Trigonal Cs2FI from first principles

Cs2FI was derived from Cs2FCl (R-3m; itself made from CsCl by substitution) by replacing Cl by I.

We optimised the atoms and lattice with plane-wave PBE in VASP, keeping the symmetry. We then ran the hybrid HSE06@PBE (GPAW) and r2SCAN+D3(BJ) (GPAW) on the result. For comparison we relaxed it with the machine-learned potential PET-MAD-S 1.6.

Computing times, on virtual CPUs of a shared server
Method | k-points | One run
PBE (VASP) | 7×7×7 | not given
r2SCAN+D3(BJ) (GPAW) | 7×7×7 | 26 min on 2 CPUs
HSE06@PBE (GPAW) | 4×4×4 | 9.7 min on 2 CPUs
PET-MAD-S 1.6 | n/a | under 1 s on 1 CPU
One run is the wall time to compute the 4-atom cell from scratch, at fixed geometry with those k-points, plus any analysis of its bands, orbitals and charges, which differs between methods.

Spin-orbit coupling is left out of the properties listed below, though the crystal holds I. The formation energy's elemental references include the I2 molecule.

Trigonal, R-3m (No. 166, hexagonal axes), with a = 4.812 Å, c = 25.046 Å
F 3a (0, 0, 0)
I 3b (0, 0, 1/2)
Cs 6c (0, 0, 0.2696)

Cs has 3 F at 3.20 and 3 I at 3.79 Å.

Property | Method and value
Band gap (eV) | PBE gives 3.58, HSE06@PBE gives 4.50, r2SCAN+D3(BJ) gives 4.13
Formation energy (eV/atom) | PBE gives −2.083, PET-MAD-S 1.6 gives −2.326
Volume per atom (Å³) | PBE gives 41.86, PET-MAD-S 1.6 gives 39.36
Bulk modulus (GPa) | PBE gives 12, PET-MAD-S 1.6 gives 14
Shear modulus (GPa) | PBE gives 4, PET-MAD-S 1.6 gives 7
Highest TO phonon at Γ (cm⁻¹) | PBE gives 128, PET-MAD-S 1.6 gives 142

In PBE the gap is direct; the valence edge is mainly I p; the conduction edge is mainly Cs s and I s.

At 0 K, PBE finds no imaginary vibration at the zone centre.